Relaxed structures: Au5In2Sn2

Hydrostatic pressure was applied to Au5In2Sn2. The atoms and the lattice relaxed at each pressure.

Au5In2Sn2 (P-3m1), relaxed in PBEsol (Quantum ESPRESSO) (doubtful):
{"group": "P-3m1", "cell": {"a": 4.304, "c": 11.983}, "sites": [["Au", "1a", 0, 0, 0], ["Au", "2d", "1/3", "2/3", 0.2339], ["Au", "2d", "1/3", "2/3", 0.5491], ["In", "2c", 0, 0, 0.346], ["Sn", "2d", "1/3", "2/3", 0.8809]]}

Au5In2Sn2 (P-3m1), relaxed in PBEsol+D3(BJ) (VASP):
{"group": "P-3m1", "cell": {"a": 4.306, "c": 11.386}, "sites": [["Au", "1a", 0, 0, 0], ["Au", "2d", "1/3", "2/3", 0.2376], ["Au", "2d", "1/3", "2/3", 0.55], ["In", "2c", 0, 0, 0.3464], ["Sn", "2d", "1/3", "2/3", 0.8784]]}

Au5In2Sn2 (P-3m1), relaxed in LDA (SIESTA) (doubtful: it relaxed to a cell whose proportions differ from the given one's by over 8%):
{"group": "P-3m1", "cell": {"a": 4.415, "c": 10.902}, "sites": [["Au", "1a", 0, 0, 0], ["Au", "2d", "1/3", "2/3", 0.243], ["Au", "2d", "1/3", "2/3", 0.5502], ["In", "2c", 0, 0, 0.3465], ["Sn", "2d", "1/3", "2/3", 0.8791]]}

Au5In2Sn2 (P-3m1), at 0.5 GPa, relaxed in BEEF-vdW (VASP):
{"group": "P-3m1", "cell": {"a": 4.405, "c": 12.745}, "sites": [["Au", "1a", 0, 0, 0], ["Au", "2d", "1/3", "2/3", 0.2282], ["Au", "2d", "1/3", "2/3", 0.5505], ["In", "2c", 0, 0, 0.3446], ["Sn", "2d", "1/3", "2/3", 0.8844]]}

Au5In2Sn2 (P-3m1), at 0.5 GPa, relaxed in LDA (SIESTA) (doubtful: it relaxed to a cell whose proportions differ from the given one's by over 8%):
{"group": "P-3m1", "cell": {"a": 4.418, "c": 10.83}, "sites": [["Au", "1a", 0, 0, 0], ["Au", "2d", "1/3", "2/3", 0.2432], ["Au", "2d", "1/3", "2/3", 0.5503], ["In", "2c", 0, 0, 0.3463], ["Sn", "2d", "1/3", "2/3", 0.8792]]}

Au5In2Sn2 (P-3m1), at 1 GPa, relaxed in PBEsol (Quantum ESPRESSO) (doubtful):
{"group": "P-3m1", "cell": {"a": 4.315, "c": 11.732}, "sites": [["Au", "1a", 0, 0, 0], ["Au", "2d", "1/3", "2/3", 0.236], ["Au", "2d", "1/3", "2/3", 0.5491], ["In", "2c", 0, 0, 0.3465], ["Sn", "2d", "1/3", "2/3", 0.8792]]}

Au5In2Sn2 (P-3m1), at 1 GPa, relaxed in BEEF-vdW (VASP):
{"group": "P-3m1", "cell": {"a": 4.407, "c": 12.598}, "sites": [["Au", "1a", 0, 0, 0], ["Au", "2d", "1/3", "2/3", 0.2289], ["Au", "2d", "1/3", "2/3", 0.5505], ["In", "2c", 0, 0, 0.3447], ["Sn", "2d", "1/3", "2/3", 0.884]]}

Au5In2Sn2 (P-3m1), at 1 GPa, relaxed in LDA (SIESTA) (doubtful: it relaxed to a cell whose proportions differ from the given one's by over 8%):
{"group": "P-3m1", "cell": {"a": 4.425, "c": 10.725}, "sites": [["Au", "1a", 0, 0, 0], ["Au", "2d", "1/3", "2/3", 0.2441], ["Au", "2d", "1/3", "2/3", 0.5506], ["In", "2c", 0, 0, 0.3461], ["Sn", "2d", "1/3", "2/3", 0.8792]]}

Au5In2Sn2 (P-3m1), at 2 GPa, relaxed in PBEsol (Quantum ESPRESSO) (doubtful):
{"group": "P-3m1", "cell": {"a": 4.313, "c": 11.609}, "sites": [["Au", "1a", 0, 0, 0], ["Au", "2d", "1/3", "2/3", 0.2365], ["Au", "2d", "1/3", "2/3", 0.5493], ["In", "2c", 0, 0, 0.3464], ["Sn", "2d", "1/3", "2/3", 0.8789]]}

Au5In2Sn2 (P-3m1), at 2 GPa, relaxed in PBEsol+D3(BJ) (VASP):
{"group": "P-3m1", "cell": {"a": 4.312, "c": 11.097}, "sites": [["Au", "1a", 0, 0, 0], ["Au", "2d", "1/3", "2/3", 0.239], ["Au", "2d", "1/3", "2/3", 0.5507], ["In", "2c", 0, 0, 0.3465], ["Sn", "2d", "1/3", "2/3", 0.878]]}

Au5In2Sn2 (P-3m1), at 2 GPa, relaxed in optPBE-vdW (VASP):
{"group": "P-3m1", "cell": {"a": 4.334, "c": 12.566}, "sites": [["Au", "1a", 0, 0, 0], ["Au", "2d", "1/3", "2/3", 0.2293], ["Au", "2d", "1/3", "2/3", 0.5508], ["In", "2c", 0, 0, 0.3441], ["Sn", "2d", "1/3", "2/3", 0.884]]}

Au5In2Sn2 (P-3m1), at 2 GPa, relaxed in BEEF-vdW (VASP):
{"group": "P-3m1", "cell": {"a": 4.404, "c": 12.382}, "sites": [["Au", "1a", 0, 0, 0], ["Au", "2d", "1/3", "2/3", 0.23], ["Au", "2d", "1/3", "2/3", 0.5506], ["In", "2c", 0, 0, 0.3448], ["Sn", "2d", "1/3", "2/3", 0.8834]]}

Au5In2Sn2 (P-3m1), at 2 GPa, relaxed in LDA (SIESTA) (doubtful: it relaxed to a cell whose proportions differ from the given one's by over 8%):
{"group": "P-3m1", "cell": {"a": 4.432, "c": 10.578}, "sites": [["Au", "1a", 0, 0, 0], ["Au", "2d", "1/3", "2/3", 0.2446], ["Au", "2d", "1/3", "2/3", 0.5512], ["In", "2c", 0, 0, 0.3457], ["Sn", "2d", "1/3", "2/3", 0.8794]]}
